Relaxed structures: CsBeBr3

In CsBeBr3, one Br atom in 18 (next to 2 Be) was replaced by S, Se or Te. All runs used one cell of 30 atoms, in which the atoms and the lattice relaxed.

CsBeBr3 (started in Cmc21), relaxed in PBEsol (VASP):
{"group": "Cc", "cell": {"a": 7.433, "b": 14.242, "c": 6.186, "beta": 90.0}, "sites": [["Be", "4a", 0.5, 0.0727, 0.9111], ["Br", "4a", 0.2443, 0.3579, 0.5022], ["Br", "4a", 0.2557, 0.1422, 0.0023], ["Br", "4a", 0.4999, 0.0719, 0.5425], ["Cs", "4a", 0, 0.1359, 0.5057]]}

S substituting for Br (next to 2 Be) in CsBeBr3 (Cmc21), 1 in 18, spin-polarized, relaxed in r2SCAN (VASP):
30
Lattice="7.5594 0.1595 -6.2432 -3.9538 -7.1175 -6.2257 -3.6486 7.0653 -6.3148" pbc="T T T"
Cs -0.092 1.929 -15.671
Br 1.816 -1.763 -15.629
Be -3.807 1.047 -13.042
Br 1.99 2.052 -12.672
Br 1.691 -4.988 -12.498
Cs -0.09 -1.709 -12.479
Br -1.931 1.96 -12.496
Br -3.884 -1.017 -12.243
Br 3.723 -1.018 -12.211
Be 0.11 6.153 -9.99
Be 3.734 -0.958 -9.924
Be -3.902 -0.934 -9.907
Br -2.018 -1.877 -9.35
Cs 0.101 1.951 -9.398
Br 1.926 5.148 -9.437
Br -1.731 5.185 -9.428
Br 5.512 -1.998 -9.323
Br 1.851 -1.838 -9.335
Br -0.171 -5.973 -9.051
Br 3.817 1.132 -9.131
S -3.662 0.909 -9.038
Be -3.734 0.848 -6.947
Be 3.795 1.179 -6.822
Br -1.874 1.783 -6.28
Br 2.002 2.216 -6.265
Cs -3.694 5.06 -6.315
Br -1.94 -4.974 -6.155
Cs -0.073 -1.808 -6.175
Br 3.745 -0.884 -5.975
Cs 0.074 1.975 -3.094

S substituting for Br (next to 2 Be) in CsBeBr3 (Cmc21), 1 in 18, spin-polarized, relaxed in PBEsol (VASP):
30
Lattice="7.3613 0.5663 -6.1345 -4.24 -7.4525 -6.1341 -3.2077 7.0293 -6.2481" pbc="T T T"
Cs 0.099 2.123 -15.466
Br 1.557 -1.464 -15.422
Be -3.67 0.911 -12.905
Br 2.056 2.422 -12.498
Br -1.744 1.704 -12.355
Cs 3.947 5.451 -12.363
Br 1.41 -5.247 -12.307
Cs -0.245 -1.858 -12.317
Br -3.926 -1.133 -12.1
Br 3.524 -0.769 -12.024
Be 0.383 6.291 -9.861
Be -3.956 -1.083 -9.825
Be 3.558 -0.76 -9.766
Br 2.061 5.098 -9.308
Br -1.533 5.49 -9.282
Br -2.115 -2.095 -9.213
Br 5.259 -1.894 -9.167
Br 1.642 -1.585 -9.196
Cs 0.108 2.083 -9.226
Br 3.729 1.311 -8.981
Br -0.423 -6.142 -8.938
S -3.403 0.646 -8.912
Be -3.569 0.673 -6.843
Be 3.731 1.383 -6.71
Br -2.142 -4.926 -6.117
Cs -0.188 -1.949 -6.065
Br -1.695 1.532 -6.108
Br 2.052 2.573 -6.141
Br 3.542 -0.67 -5.883
Cs 0.208 2.13 -3.05

Se substituting for Br (next to 2 Be) in CsBeBr3 (Cmc21), 1 in 18, spin-polarized, relaxed in r2SCAN (VASP):
30
Lattice="7.5586 0.2198 -6.2703 -4.0205 -7.2038 -6.2641 -3.5686 7.0452 -6.3144" pbc="T T T"
Cs -0.05 1.91 -15.706
Be -3.783 0.951 -13.103
Br 1.662 -5.093 -12.552
Br -1.896 1.842 -12.551
Br 2.008 2.137 -12.637
Cs 3.913 5.281 -12.595
Cs -0.094 -1.779 -12.531
Br -3.883 -1.122 -12.322
Br 3.706 -0.968 -12.243
Be -3.901 -1.029 -9.998
Be 3.726 -0.945 -9.953
Be 0.18 6.15 -10.01
Br 1.984 5.13 -9.458
Br -1.678 5.207 -9.453
Br -5.753 -1.982 -9.441
Br -2.045 -1.991 -9.405
Br 5.489 -2.017 -9.371
Br 1.833 -1.811 -9.37
Cs 0.145 1.961 -9.405
Br -0.223 -6.04 -9.108
Se -3.644 0.969 -9.127
Br 3.839 1.138 -9.145
Be -3.734 0.86 -6.895
Be 3.812 1.191 -6.838
Br -1.848 1.755 -6.251
Br 2.041 2.26 -6.279
Br -1.984 -5.036 -6.202
Cs -0.106 -1.882 -6.208
Br 3.727 -0.871 -5.997
Cs 0.104 1.979 -3.103

Se substituting for Br (next to 2 Be) in CsBeBr3 (Cmc21), 1 in 18, spin-polarized, relaxed in PBEsol (VASP):
30
Lattice="7.3718 0.5661 -6.1624 -4.2561 -7.5072 -6.1729 -3.1748 7.0099 -6.2277" pbc="T T T"
Br 1.58 -1.533 -15.489
Cs 0.114 2.051 -15.475
Be -3.647 0.817 -12.942
Br 1.424 -5.336 -12.359
Br -1.715 1.6 -12.392
Br 2.05 2.441 -12.443
Cs 3.981 5.451 -12.388
Cs -0.222 -1.939 -12.348
Br -3.911 -1.239 -12.167
Br 3.534 -0.764 -12.053
Be -3.942 -1.17 -9.899
Be 0.421 6.265 -9.86
Be 3.572 -0.794 -9.792
Br -2.118 -2.168 -9.254
Br 2.113 5.097 -9.306
Br -1.495 5.453 -9.29
Br 5.265 -1.956 -9.217
Br 1.652 -1.61 -9.224
Cs 0.164 2.081 -9.238
Br -0.45 -6.199 -8.995
Se -3.419 0.74 -8.995
Br 3.767 1.272 -8.995
Be -3.589 0.704 -6.78
Be 3.755 1.358 -6.726
Br 2.081 2.554 -6.16
Br -2.143 -5 -6.138
Cs -0.198 -2.007 -6.093
Br -1.686 1.53 -6.091
Br 3.545 -0.69 -5.903
Cs 0.224 2.136 -3.048

Te substituting for Br (next to 2 Be) in CsBeBr3 (Cmc21), 1 in 18, spin-polarized, relaxed in r2SCAN (VASP):
30
Lattice="7.5273 -0.5064 -6.3277 -3.2691 -7.1181 -6.351 -4.256 7.5621 -6.3017" pbc="T T T"
Cs -0.279 2.054 -15.776
Be -3.861 1.169 -13.24
Br 2.158 -5.157 -12.672
Cs 0.218 -2.045 -12.655
Br -2.173 2.333 -12.619
Br -3.622 -0.906 -12.463
Br 1.749 1.617 -12.512
Br 3.901 -1.254 -12.29
Be -3.604 -0.838 -10.166
Be 3.837 -1.318 -10.004
Be -0.401 6.213 -10.038
Br -1.721 -1.702 -9.55
Br 2.088 -2.424 -9.46
Br -5.384 -1.885 -9.514
Br -2.108 5.045 -9.497
Br 1.527 5.394 -9.497
Br 5.742 -2.185 -9.445
Cs -0.079 1.978 -9.399
Te -4.044 1.376 -9.266
Br 0.385 -6.412 -9.243
Br 3.678 0.747 -9.158
Be 3.708 0.808 -6.852
Be -3.835 1.323 -6.807
Br -1.552 -5.59 -6.425
Cs 0.139 -2.128 -6.277
Br 1.799 1.654 -6.286
Br -2.097 2.469 -6.278
Cs -4.08 5.522 -6.311
Br 3.875 -1.26 -6.038
Cs -0.188 2.056 -3.152

Te substituting for Br (next to 2 Be) in CsBeBr3 (Cmc21), 1 in 18, spin-polarized, relaxed in PBEsol (VASP):
30
Lattice="7.4027 -0.6019 -6.2276 -3.122 -7.0316 -6.2543 -4.2777 7.5606 -6.1974" pbc="T T T"
Cs -0.284 2.053 -15.504
Be -3.817 1.191 -13.041
Br 2.201 -5.109 -12.468
Cs 0.26 -2.079 -12.435
Br -2.168 2.384 -12.392
Br -3.533 -0.873 -12.29
Br 1.67 1.532 -12.308
Br 3.86 -1.295 -12.115
Be -3.494 -0.763 -10.034
Be 3.794 -1.362 -9.855
Be -0.476 6.159 -9.882
Br -1.628 -1.631 -9.398
Br 2.081 -2.507 -9.303
Br 5.707 -2.196 -9.295
Br -5.273 -1.785 -9.34
Br -2.162 4.97 -9.331
Br 1.45 5.354 -9.336
Cs -0.132 1.984 -9.234
Br 0.461 -6.385 -9.117
Te -4.008 1.415 -9.149
Br 3.591 0.692 -9.026
Be 3.629 0.745 -6.749
Be -3.787 1.365 -6.712
Br -1.492 -5.596 -6.332
Cs 0.172 -2.158 -6.169
Br 1.717 1.57 -6.177
Br -2.084 2.543 -6.166
Cs -4.076 5.501 -6.196
Br 3.822 -1.315 -5.956
Cs -0.233 2.096 -3.093
